Relaxed structures: Pb2GeO4

In Pb2GeO4, every Ge atom was replaced by Si or Sn. Each began in the structure of Pb2GeO4, and the atoms and the lattice relaxed within its symmetry.

Pb2GeO4 (Pmc21), relaxed in PBEsol (VASP):
{"group": "Pmc2_1", "cell": {"a": 6.566, "b": 8.515, "c": 8.563}, "sites": [["Ge", "2a", 0, 0.4238, 0.8229], ["Ge", "2b", 0.5, 0.0564, 0.8385], ["O", "2a", 0, 0.1391, 0.6288], ["O", "2a", 0, 0.3489, 0.3595], ["O", "2b", 0.5, 0.1148, 0.6198], ["O", "2b", 0.5, 0.3989, 0.4266], ["O", "4c", 0.2221, 0.4404, 0.6803], ["O", "4c", 0.2803, 0.0923, 0.315], ["Pb", "2a", 0, 0.1353, 0.1492], ["Pb", "2b", 0.5, 0.3942, 0.1398], ["Pb", "4c", 0.2502, 0.2523, 0.5122]]}

SnPb2O4 (Pmc21), relaxed in r2SCAN (VASP):
{"group": "Pmc2_1", "cell": {"a": 6.588, "b": 8.827, "c": 8.815}, "sites": [["O", "2a", 0, 0.1514, 0.3694], ["O", "2a", 0, 0.3478, 0.6384], ["O", "2b", 0.5, 0.1171, 0.3935], ["O", "2b", 0.5, 0.3897, 0.5852], ["O", "4c", 0.2372, 0.4274, 0.3259], ["O", "4c", 0.2639, 0.0836, 0.6747], ["Pb", "2a", 0, 0.1141, 0.8412], ["Pb", "2b", 0.5, 0.4084, 0.8583], ["Pb", "4c", 0.2501, 0.2517, 0.4961], ["Sn", "2a", 0, 0.4071, 0.169], ["Sn", "2b", 0.5, 0.0759, 0.1517]]}

SnPb2O4 (Pmc21), relaxed in PBEsol (VASP):
{"group": "Pmc2_1", "cell": {"a": 6.619, "b": 8.751, "c": 8.729}, "sites": [["O", "2a", 0, 0.155, 0.3638], ["O", "2a", 0, 0.3463, 0.6405], ["O", "2b", 0.5, 0.1136, 0.3965], ["O", "2b", 0.5, 0.3921, 0.5851], ["O", "4c", 0.2383, 0.4294, 0.3251], ["O", "4c", 0.2625, 0.0824, 0.6756], ["Pb", "2a", 0, 0.1143, 0.8417], ["Pb", "2b", 0.5, 0.4071, 0.8608], ["Pb", "4c", 0.25, 0.2522, 0.4962], ["Sn", "2a", 0, 0.404, 0.1686], ["Sn", "2b", 0.5, 0.0763, 0.1492]]}

Pb2SiO4 (Pmc21), held on the lattice of Pb2GeO4, relaxed in r2SCAN (VASP):
{"group": "Pmc2_1", "cell": {"a": 6.541, "b": 8.609, "c": 8.575}, "sites": [["O", "2a", 0, 0.0358, 0.3001], ["O", "2a", 0, 0.4582, 0.5461], ["O", "2b", 0.5, 0.0074, 0.4556], ["O", "2b", 0.5, 0.3687, 0.4646], ["O", "4c", 0.2072, 0.3333, 0.2281], ["O", "4c", 0.2985, 0.2373, 0.8165], ["Pb", "2a", 0, 0.154, 0.9397], ["Pb", "2b", 0.5, 0.4972, 0.2306], ["Pb", "4c", 0.2308, 0.2167, 0.4805], ["Si", "2a", 0, 0.3907, 0.1497], ["Si", "2b", 0.5, 0.149, 0.8634]]}

Pb2SiO4 (Pmc21), held on the lattice of Pb2GeO4, relaxed in PBEsol (VASP):
{"group": "Pmc2_1", "cell": {"a": 6.566, "b": 8.516, "c": 8.561}, "sites": [["O", "2a", 0, 0.0388, 0.7009], ["O", "2a", 0, 0.4551, 0.4558], ["O", "2b", 0.5, 0.0073, 0.5366], ["O", "2b", 0.5, 0.371, 0.5334], ["O", "4c", 0.2087, 0.3335, 0.7726], ["O", "4c", 0.2977, 0.2365, 0.1863], ["Pb", "2a", 0, 0.1542, 0.0619], ["Pb", "2b", 0.5, 0.4985, 0.7695], ["Pb", "4c", 0.2303, 0.2171, 0.5189], ["Si", "2a", 0, 0.3916, 0.8503], ["Si", "2b", 0.5, 0.148, 0.1361]]}
